Relaxed structures: BN

Sheets with different numbers of (0001) layers were taken from layered BN, stacked as in the bulk. Each sheet stands free in vacuum, and its atoms and in-plane lattice relaxed.

A sheet of BN (R3m), 3 layers, relaxed in LDA (GPAW):
6
Lattice="2.4879 0 0 -1.2439 2.1546 0 0 0 19.479" pbc="T T F"
B 0 0 6.508
N 1.244 0.718 6.505
N 0 0 9.738
B 0 1.436 9.739
B 1.244 0.718 12.973
N 0 1.436 12.975
